Relaxed structures: Au5Sn

In Au5Sn, one Sn atom in 4 was replaced by Na, Zr or Re. All runs used one cell of 24 atoms, in which the atoms and the lattice relaxed.

Au5Sn (R32), relaxed in AM05 (VASP):
{"group": "R32", "cell": {"a": 5.05, "c": 14.468}, "sites": [["Au", "6c", 0, 0, 0.1703], ["Au", "9d", 0, 0.6719, 0], ["Sn", "3b", 0, 0, 0.5]]}

Au5Sn (R32), relaxed in TM (VASP):
{"group": "R32", "cell": {"a": 5.066, "c": 14.493}, "sites": [["Au", "6c", 0, 0, 0.1694], ["Au", "9d", 0, 0.6707, 0], ["Sn", "3b", 0, 0, 0.5]]}

Na substituting for Sn in Au5Sn (R32), 1 in 4, relaxed in r2SCAN (our DFT code):
{"group": "R32", "cell": {"a": 10.212, "c": 14.544}, "sites": [["Au", "6c", 0, 0, 0.1696], ["Au", "9d", 0, 0.1636, 0], ["Au", "9d", 0, 0.6575, 0], ["Au", "18f", 0.0008, 0.1681, 0.6662], ["Au", "18f", 0.0033, 0.501, 0.1706], ["Na", "3b", 0, 0, 0.5], ["Sn", "9e", 0, 0.5014, 0.5]]}

Na substituting for Sn in Au5Sn (R32), 1 in 4, relaxed in PBEsol (our DFT code):
{"group": "R32", "cell": {"a": 10.118, "c": 14.397}, "sites": [["Au", "6c", 0, 0, 0.1699], ["Au", "9d", 0, 0.1634, 0], ["Au", "9d", 0, 0.6588, 0], ["Au", "18f", 0.0003, 0.1681, 0.3336], ["Au", "18f", 0.0028, 0.5007, 0.1706], ["Na", "3b", 0, 0, 0.5], ["Sn", "9e", 0, 0.5013, 0.5]]}

Na substituting for Sn in Au5Sn (R32), 1 in 4, relaxed in TM (VASP):
{"group": "R32", "cell": {"a": 10.123, "c": 14.397}, "sites": [["Au", "6c", 0, 0, 0.169], ["Au", "9d", 0, 0.1646, 0], ["Au", "9d", 0, 0.6614, 0], ["Au", "18f", 0.0011, 0.168, 0.3337], ["Au", "18f", 0.0027, 0.501, 0.1697], ["Na", "3b", 0, 0, 0.5], ["Sn", "9e", 0, 0.5004, 0.5]]}

Na substituting for Sn in Au5Sn (R32), 1 in 4, relaxed in r2SCAN+SOC (our DFT code):
{"group": "R32", "cell": {"a": 10.169, "c": 14.522}, "sites": [["Au", "6c", 0, 0, 0.17], ["Au", "9d", 0, 0.1633, 0], ["Au", "9d", 0, 0.657, 0], ["Au", "18f", 0.001, 0.1683, 0.6663], ["Au", "18f", 0.0034, 0.5009, 0.1709], ["Na", "3b", 0, 0, 0.5], ["Sn", "9e", 0, 0.5017, 0.5]]}

Na substituting for Sn in Au5Sn (R32), 1 in 4, relaxed in HSE06 (our DFT code):
{"group": "R32", "cell": {"a": 10.228, "c": 14.518}, "sites": [["Au", "6c", 0, 0, 0.1689], ["Au", "9d", 0, 0.1643, 0], ["Au", "9d", 0, 0.6591, 0], ["Au", "18f", 0.0002, 0.1681, 0.3331], ["Au", "18f", 0.0026, 0.5006, 0.1705], ["Na", "3b", 0, 0, 0.5], ["Sn", "9e", 0, 0.5018, 0.5]]}

Na substituting for Sn in Au5Sn (R32), 1 in 4, relaxed in HISS (our DFT code):
{"group": "R32", "cell": {"a": 10.209, "c": 14.489}, "sites": [["Au", "6c", 0, 0, 0.1684], ["Au", "9d", 0, 0.1649, 0], ["Au", "9d", 0, 0.6599, 0], ["Au", "18f", 0.0003, 0.1681, 0.3329], ["Au", "18f", 0.0023, 0.5005, 0.1702], ["Na", "3b", 0, 0, 0.5], ["Sn", "9e", 0, 0.5018, 0.5]]}

Zr substituting for Sn in Au5Sn (R32), 1 in 4, relaxed in r2SCAN (our DFT code):
{"group": "R32", "cell": {"a": 10.218, "c": 14.593}, "sites": [["Au", "6c", 0, 0, 0.1699], ["Au", "9d", 0, 0.1656, 0], ["Au", "9d", 0, 0.6711, 0], ["Au", "18f", 0.005, 0.5026, 0.1699], ["Au", "18f", 0.0085, 0.1689, 0.3355], ["Sn", "9e", 0, 0.4985, 0.5], ["Zr", "3b", 0, 0, 0.5]]}

Zr substituting for Sn in Au5Sn (R32), 1 in 4, relaxed in PBEsol (our DFT code):
{"group": "R32", "cell": {"a": 10.132, "c": 14.411}, "sites": [["Au", "6c", 0, 0, 0.1699], ["Au", "9d", 0, 0.165, 0], ["Au", "9d", 0, 0.6694, 0], ["Au", "18f", 0.0046, 0.5023, 0.1703], ["Au", "18f", 0.0083, 0.1692, 0.3348], ["Sn", "9e", 0, 0.4988, 0.5], ["Zr", "3b", 0, 0, 0.5]]}

Zr substituting for Sn in Au5Sn (R32), 1 in 4, relaxed in r2SCAN+SOC (our DFT code):
{"group": "R32", "cell": {"a": 10.191, "c": 14.532}, "sites": [["Au", "6c", 0, 0, 0.1702], ["Au", "9d", 0, 0.1654, 0], ["Au", "9d", 0, 0.6712, 0], ["Au", "18f", 0.0049, 0.5025, 0.1703], ["Au", "18f", 0.0094, 0.1694, 0.3352], ["Sn", "9e", 0, 0.4987, 0.5], ["Zr", "3b", 0, 0, 0.5]]}

Zr substituting for Sn in Au5Sn (R32), 1 in 4, relaxed in HSE06 (our DFT code):
{"group": "R32", "cell": {"a": 10.217, "c": 14.567}, "sites": [["Au", "6c", 0, 0, 0.1697], ["Au", "9d", 0, 0.1651, 0], ["Au", "9d", 0, 0.6678, 0], ["Au", "18f", 0.005, 0.5025, 0.1698], ["Au", "18f", 0.0053, 0.1677, 0.335], ["Sn", "9e", 0, 0.4988, 0.5], ["Zr", "3b", 0, 0, 0.5]]}

Zr substituting for Sn in Au5Sn (R32), 1 in 4, relaxed in HISS (our DFT code):
{"group": "R32", "cell": {"a": 10.193, "c": 14.542}, "sites": [["Au", "6c", 0, 0, 0.1694], ["Au", "9d", 0, 0.1654, 0], ["Au", "9d", 0, 0.6671, 0], ["Au", "18f", 0.004, 0.1672, 0.3347], ["Au", "18f", 0.0047, 0.5022, 0.1695], ["Sn", "9e", 0, 0.4991, 0.5], ["Zr", "3b", 0, 0, 0.5]]}

Re substituting for Sn in Au5Sn (R32), 1 in 4, relaxed in r2SCAN (our DFT code):
{"group": "R32", "cell": {"a": 10.161, "c": 14.506}, "sites": [["Au", "6c", 0, 0, 0.1694], ["Au", "9d", 0, 0.1661, 0], ["Au", "9d", 0, 0.6723, 0], ["Au", "18f", 0.0001, 0.1624, 0.3373], ["Au", "18f", 0.0091, 0.505, 0.1649], ["Re", "3b", 0, 0, 0.5], ["Sn", "9e", 0, 0.4975, 0.5]]}

Re substituting for Sn in Au5Sn (R32), 1 in 4, relaxed in PBEsol (our DFT code):
{"group": "R32", "cell": {"a": 10.084, "c": 14.317}, "sites": [["Au", "6c", 0, 0, 0.1695], ["Au", "9d", 0, 0.1658, 0], ["Au", "9d", 0, 0.671, 0], ["Au", "18f", 0.0029, 0.1643, 0.3366], ["Au", "18f", 0.0085, 0.5047, 0.1665], ["Re", "3b", 0, 0, 0.5], ["Sn", "9e", 0, 0.4975, 0.5]]}

Re substituting for Sn in Au5Sn (R32), 1 in 4, relaxed in AM05 (VASP):
{"group": "R32", "cell": {"a": 10.063, "c": 14.286}, "sites": [["Au", "6c", 0, 0, 0.1693], ["Au", "9d", 0, 0.1659, 0], ["Au", "9d", 0, 0.6708, 0], ["Au", "18f", 0.0023, 0.164, 0.3365], ["Au", "18f", 0.0085, 0.5046, 0.1663], ["Re", "3b", 0, 0, 0.5], ["Sn", "9e", 0, 0.4976, 0.5]]}

Re substituting for Sn in Au5Sn (R32), 1 in 4, relaxed in TM (VASP):
{"group": "R32", "cell": {"a": 10.086, "c": 14.34}, "sites": [["Au", "6c", 0, 0, 0.1686], ["Au", "9d", 0, 0.1663, 0], ["Au", "9d", 0, 0.6695, 0], ["Au", "18f", 0.0007, 0.1635, 0.3362], ["Au", "18f", 0.008, 0.5039, 0.166], ["Re", "3b", 0, 0, 0.5], ["Sn", "9e", 0, 0.4996, 0.5]]}

Re substituting for Sn in Au5Sn (R32), 1 in 4, relaxed in r2SCAN+SOC (our DFT code):
{"group": "R32", "cell": {"a": 10.129, "c": 14.464}, "sites": [["Au", "6c", 0, 0, 0.1696], ["Au", "9d", 0, 0.1661, 0], ["Au", "9d", 0, 0.6723, 0], ["Au", "18f", 0.0015, 0.1635, 0.3369], ["Au", "18f", 0.0088, 0.5049, 0.1654], ["Re", "3b", 0, 0, 0.5], ["Sn", "9e", 0, 0.4975, 0.5]]}

Re substituting for Sn in Au5Sn (R32), 1 in 4, relaxed in HSE06 (our DFT code):
{"group": "R32", "cell": {"a": 10.172, "c": 14.443}, "sites": [["Au", "6c", 0, 0, 0.1686], ["Au", "9d", 0, 0.166, 0], ["Au", "9d", 0, 0.6704, 0], ["Au", "18f", 0.0015, 0.1629, 0.6633], ["Au", "18f", 0.0099, 0.5053, 0.1651], ["Re", "3b", 0, 0, 0.5], ["Sn", "9e", 0, 0.4976, 0.5]]}

Re substituting for Sn in Au5Sn (R32), 1 in 4, relaxed in HISS (our DFT code):
{"group": "R32", "cell": {"a": 10.152, "c": 14.403}, "sites": [["Au", "6c", 0, 0, 0.1682], ["Au", "9d", 0, 0.1663, 0], ["Au", "9d", 0, 0.6702, 0], ["Au", "18f", 0.0024, 0.1632, 0.6635], ["Au", "18f", 0.01, 0.5053, 0.1649], ["Re", "3b", 0, 0, 0.5], ["Sn", "9e", 0, 0.4978, 0.5]]}
